Relaxed structures: TlGa3AlP5

In TlGa3AlP5, every P atom was replaced by N, As or Sb. Each began in the structure of TlGa3AlP5, and the atoms and the lattice relaxed within its symmetry.

TlGa3AlP5 (R3m), relaxed in BLYP+D3(BJ) (SIESTA):
{"group": "R3m", "cell": {"a": 3.949, "c": 48.705}, "sites": [["Al", "3a", 0, 0, 0.9988], ["Ga", "3a", 0, 0, 0.2034], ["Ga", "3a", 0, 0, 0.3965], ["Ga", "3a", 0, 0, 0.6013], ["P", "3a", 0, 0, 0.0474], ["P", "3a", 0, 0, 0.2522], ["P", "3a", 0, 0, 0.4448], ["P", "3a", 0, 0, 0.6503], ["P", "3a", 0, 0, 0.8545], ["Tl", "3a", 0, 0, 0.801]]}

TlGa3AlN5 (R3m), relaxed in PBEsol (VASP):
{"group": "R3m", "cell": {"a": 3.237, "c": 40.439}, "sites": [["Al", "3a", 0, 0, 0.0015], ["Ga", "3a", 0, 0, 0.3974], ["Ga", "3a", 0, 0, 0.6055], ["Ga", "3a", 0, 0, 0.7948], ["N", "3a", 0, 0, 0.1432], ["N", "3a", 0, 0, 0.3491], ["N", "3a", 0, 0, 0.5584], ["N", "3a", 0, 0, 0.7466], ["N", "3a", 0, 0, 0.9549], ["Tl", "3a", 0, 0, 0.1986]]}

TlGa3AlN5 (R3m), relaxed in BLYP+D3(BJ) (SIESTA):
{"group": "R3m", "cell": {"a": 3.276, "c": 40.975}, "sites": [["Al", "3a", 0, 0, 0.0016], ["Ga", "3a", 0, 0, 0.3971], ["Ga", "3a", 0, 0, 0.606], ["Ga", "3a", 0, 0, 0.7944], ["N", "3a", 0, 0, 0.1429], ["N", "3a", 0, 0, 0.3488], ["N", "3a", 0, 0, 0.5589], ["N", "3a", 0, 0, 0.7463], ["N", "3a", 0, 0, 0.9554], ["Tl", "3a", 0, 0, 0.1987]]}

TlGa3AlAs5 (R3m), relaxed in PBEsol (VASP):
{"group": "R3m", "cell": {"a": 4.083, "c": 50.222}, "sites": [["Al", "3a", 0, 0, 0.9989], ["As", "3a", 0, 0, 0.0479], ["As", "3a", 0, 0, 0.2519], ["As", "3a", 0, 0, 0.4455], ["As", "3a", 0, 0, 0.65], ["As", "3a", 0, 0, 0.8541], ["Ga", "3a", 0, 0, 0.203], ["Ga", "3a", 0, 0, 0.3969], ["Ga", "3a", 0, 0, 0.601], ["Tl", "3a", 0, 0, 0.8009]]}

TlGa3AlAs5 (R3m), relaxed in BLYP+D3(BJ) (SIESTA):
{"group": "R3m", "cell": {"a": 4.109, "c": 50.713}, "sites": [["Al", "3a", 0, 0, 0.0013], ["As", "3a", 0, 0, 0.1456], ["As", "3a", 0, 0, 0.3497], ["As", "3a", 0, 0, 0.5552], ["As", "3a", 0, 0, 0.7478], ["As", "3a", 0, 0, 0.9527], ["Ga", "3a", 0, 0, 0.3986], ["Ga", "3a", 0, 0, 0.6036], ["Ga", "3a", 0, 0, 0.7967], ["Tl", "3a", 0, 0, 0.1989]]}

TlGa3AlSb5 (R3m), relaxed in PBEsol (VASP):
{"group": "R3m", "cell": {"a": 4.406, "c": 54.023}, "sites": [["Al", "3a", 0, 0, 0.9988], ["Ga", "3a", 0, 0, 0.2025], ["Ga", "3a", 0, 0, 0.3974], ["Ga", "3a", 0, 0, 0.6004], ["Sb", "3a", 0, 0, 0.0484], ["Sb", "3a", 0, 0, 0.2517], ["Sb", "3a", 0, 0, 0.4463], ["Sb", "3a", 0, 0, 0.6496], ["Sb", "3a", 0, 0, 0.8538], ["Tl", "3a", 0, 0, 0.8011]]}

TlGa3AlSb5 (R3m), relaxed in BLYP+D3(BJ) (SIESTA):
{"group": "R3m", "cell": {"a": 4.434, "c": 54.515}, "sites": [["Al", "3a", 0, 0, 0.0014], ["Ga", "3a", 0, 0, 0.3993], ["Ga", "3a", 0, 0, 0.6032], ["Ga", "3a", 0, 0, 0.7971], ["Sb", "3a", 0, 0, 0.1458], ["Sb", "3a", 0, 0, 0.3501], ["Sb", "3a", 0, 0, 0.5544], ["Sb", "3a", 0, 0, 0.748], ["Sb", "3a", 0, 0, 0.9522], ["Tl", "3a", 0, 0, 0.1986]]}

TlGa3AlAs5 (R3m), held on the lattice of TlGa3AlP5, relaxed in r2SCAN (VASP):
{"group": "R3m", "cell": {"a": 3.932, "c": 48.413}, "sites": [["Al", "3a", 0, 0, 0.9987], ["As", "3a", 0, 0, 0.0477], ["As", "3a", 0, 0, 0.252], ["As", "3a", 0, 0, 0.4451], ["As", "3a", 0, 0, 0.65], ["As", "3a", 0, 0, 0.8544], ["Ga", "3a", 0, 0, 0.203], ["Ga", "3a", 0, 0, 0.3966], ["Ga", "3a", 0, 0, 0.601], ["Tl", "3a", 0, 0, 0.8014]]}

TlGa3AlAs5 (R3m), held on the lattice of TlGa3AlP5, relaxed in PBEsol (VASP):
{"group": "R3m", "cell": {"a": 3.923, "c": 48.264}, "sites": [["Al", "3a", 0, 0, 0.9987], ["As", "3a", 0, 0, 0.0479], ["As", "3a", 0, 0, 0.252], ["As", "3a", 0, 0, 0.4452], ["As", "3a", 0, 0, 0.65], ["As", "3a", 0, 0, 0.8544], ["Ga", "3a", 0, 0, 0.203], ["Ga", "3a", 0, 0, 0.3966], ["Ga", "3a", 0, 0, 0.6009], ["Tl", "3a", 0, 0, 0.8014]]}

TlGa3AlAs5 (R3m), held on the lattice of TlGa3AlP5, relaxed in BLYP+D3(BJ) (SIESTA):
{"group": "R3m", "cell": {"a": 3.949, "c": 48.707}, "sites": [["Al", "3a", 0, 0, 0.0015], ["As", "3a", 0, 0, 0.1454], ["As", "3a", 0, 0, 0.3497], ["As", "3a", 0, 0, 0.5553], ["As", "3a", 0, 0, 0.7477], ["As", "3a", 0, 0, 0.9527], ["Ga", "3a", 0, 0, 0.3988], ["Ga", "3a", 0, 0, 0.6038], ["Ga", "3a", 0, 0, 0.7966], ["Tl", "3a", 0, 0, 0.1985]]}
